Crystal record: Mg2Zn3CdSe6 (P1)

Mg2Zn3CdSe6 was derived from MgZn2S3 (Cmc21) by replacing S by Se, then replacing 25% of the Zn by Cd in an ordered pattern.

Our DFT code relaxed the cell in PBEsol, with our DFT code's soft PAW datasets, plane waves to 420 eV, Gaussian smearing of 0.02 eV. That geometry also served for the hybrid HSE06 (VASP). A copy was also relaxed with the machine-learned potential PET-OMat-S.

Computing times, on virtual CPUs of a shared AMD EPYC server
Method | k-points | One run
PBEsol (our DFT code) | 5×5×4 | 2.5 min on 1 CPU
r2SCAN (our DFT code) | 5×5×4 | 2.7 min on 1 CPU
HSE06 (VASP) | 3×3×2 | not given
PET-OMat-S | n/a | under 1 s on 1 CPU
One run is the wall time to compute the 12-atom cell from scratch, at fixed geometry with those k-points, plus any analysis of its bands, orbitals and charges, which differs between methods.

The crystal is triclinic (P1). Its primitive cell in extended XYZ format, in Å:
12
Lattice="6.1641 -3.5579 0.0009 6.1645 3.5586 0.0011 0.0011 0.0002 6.7049" pbc="T T T"
Mg 6.133 -2.364 0.006
Mg 6.163 2.343 3.339
Se 6.047 -2.355 4.141
Se 6.169 2.276 0.77
Se 8.304 -1.138 0.708
Se 4.148 1.077 4.259
Se 4.027 -1.135 0.892
Se 8.291 1.277 4.26
Cd 8.243 -1.172 3.339
Zn 4.123 1.153 6.705
Zn 4.08 -1.17 3.343
Zn 8.251 1.214 6.706

Property | Method and value
Band gap (eV) | PBEsol gives 1.55, HSE06 gives 2.73
Formation energy (eV/atom) | PBEsol gives −0.824, PET-OMat-S gives −0.868
Volume per atom (Å³) | PBEsol gives 24.51, PET-OMat-S gives 25.71
Mean static permittivity | PBEsol gives 9.1
Bulk modulus (GPa) | PBEsol gives 56, PET-OMat-S gives 49
Harmonic-mean electron mass (m_e) | PBEsol gives 0.126

In PBEsol the gap is direct; the valence edge is mainly Se p; the conduction edge is mainly Se s and Zn s.

At 0 K, PBEsol finds no imaginary vibration at the zone centre. Its PBEsol energy of mixing from MgZn2Se3 and MgCd2Se3 in the Cmc21 structure is +3 meV/atom.